Ba3Nb2SnO9 (P4/mmm)

This crystal was modelled from Ba3Ti2SnO9 (Pm; itself made from BaTiO3 by substitution) by replacing Ti by Nb.

How was it computed?
VASP relaxed the cell in PBEsol, with PBE PAW potentials (O, Nb_sv, Sn_d, Ba_sv_GW), a 520 eV cutoff, Gaussian smearing of 0.1 eV. A copy was also relaxed with the machine-learned potential MACE-MPA-0.

Computing times, on virtual CPUs of a shared server
Method | k-points | One run
PBEsol (VASP) | 8×9×3 | 3.3 min on 4 CPUs
r2SCAN (VASP) | 8×9×3 | 4.8 min on 6 CPUs
MACE-MPA-0 | n/a | under 1 s on 1 CPU
One run is the wall time to compute the 15-atom cell from scratch, at fixed geometry with those k-points, plus any analysis of its bands, orbitals and charges, which differs between methods.

The density of states is a broadened average over interpolated bands, and can be 20% or more from the value at the Fermi level itself.

Where are the atoms?
{"space_group": "P4/mmm (No. 123)", "abc_angstrom": [4.084, 4.084, 12.348], "angles": [90, 90, 90], "sites": [["O", "2e", 0, 0.5, 0.5], ["O", "2h", 0.5, 0.5, 0.3302], ["O", "4i", 0, 0.5, 0.1641], ["O", "1c", 0.5, 0.5, 0], ["Nb", "2h", 0.5, 0.5, 0.1632], ["Sn", "1d", 0.5, 0.5, 0.5], ["Ba", "2g", 0, 0, 0.3326], ["Ba", "1a", 0, 0, 0]]}

What does the calculation predict?
Property | PBEsol | MACE-MPA-0
Formation energy (eV/atom) | −2.781 | −2.721
Volume per atom (Å³) | 13.73 | 14.58
Bulk modulus (GPa) | n/a | 130
Density of states within 0.4 eV of E_F (states/eV per atom) | 0.19 | n/a

It has no band gap in PBEsol, and the states at the Fermi level are mainly Nb d.

What is known of its stability?
At 0 K, MACE-MPA-0 finds it unstable, with imaginary vibration in a supercell of 60 atoms (down to 63i cm⁻¹).